Relaxed structures: KLaRu2O6

In KLaRu2O6, one Ru atom in 6 was replaced by Sb or Ta. All runs used one cell of 30 atoms, in which the atoms and the lattice relaxed.

Sb substituting for Ru in KLaRu2O6 (Amm2), 1 in 6, spin-polarized, relaxed in PBEsol:
30
Lattice="-4.8005 -0.0161 -5.1271 4.8005 -0.0161 -5.1271 0 -7.4485 -0.0233" pbc="T T T"
Sb 0 -5.569 -10.263
O 0 -7.467 -9.518
K 0 -3.696 -7.649
La -1.614 -0.064 -7.627
La 1.614 -0.064 -7.627
O -3.278 -6.016 -6.432
O 0 -6.025 -6.401
O 3.278 -6.016 -6.432
O 0 -1.45 -6.389
O -3.223 -1.45 -6.368
O 3.223 -1.45 -6.368
O -1.609 -3.751 -5.555
O 1.609 -3.751 -5.555
Ru -1.602 -5.581 -5.189
Ru 1.602 -5.581 -5.189
Ru -1.623 -1.932 -5.178
Ru 1.623 -1.932 -5.178
O -1.638 -0.025 -4.519
O 1.638 -0.025 -4.519
O 0 -5.426 -3.975
O -3.212 -5.362 -3.894
O 3.212 -5.362 -3.894
O -3.214 -2.091 -3.935
O 0 -2.106 -3.948
O 3.214 -2.091 -3.935
La 0 -0.111 -2.727
K -1.605 -3.72 -2.62
K 1.605 -3.72 -2.62
O 0 -3.666 -0.598
Ru 0 -1.813 -0.013

Ta substituting for Ru in KLaRu2O6 (Amm2), 1 in 6, spin-polarized, relaxed in PBEsol:
30
Lattice="-4.7827 -0.0203 -5.1211 4.7827 -0.0203 -5.1211 0 -7.4593 -0.0292" pbc="T T T"
Ta 0 -5.558 -10.256
Ru 0 -1.826 -10.247
O 0 -7.479 -9.521
K 0 -3.685 -7.639
La -1.606 -0.039 -7.636
La 1.606 -0.039 -7.636
O -3.333 -6.076 -6.457
O 3.333 -6.076 -6.457
O 0 -6.021 -6.396
O -3.213 -1.469 -6.36
O 3.213 -1.469 -6.36
O 0 -1.446 -6.386
O -1.614 -3.758 -5.559
O 1.614 -3.758 -5.559
Ru -1.6 -5.598 -5.199
Ru 1.6 -5.598 -5.199
Ru -1.616 -1.94 -5.177
Ru 1.616 -1.94 -5.177
O -1.633 -0.028 -4.531
O 1.633 -0.028 -4.531
O 0 -5.429 -3.999
O -3.244 -5.386 -3.88
O 3.244 -5.386 -3.88
O -3.193 -2.092 -3.928
O 0 -2.12 -3.948
O 3.193 -2.092 -3.928
La 0 -0.109 -2.719
K -1.589 -3.745 -2.612
K 1.589 -3.745 -2.612
O 0 -3.687 -0.465
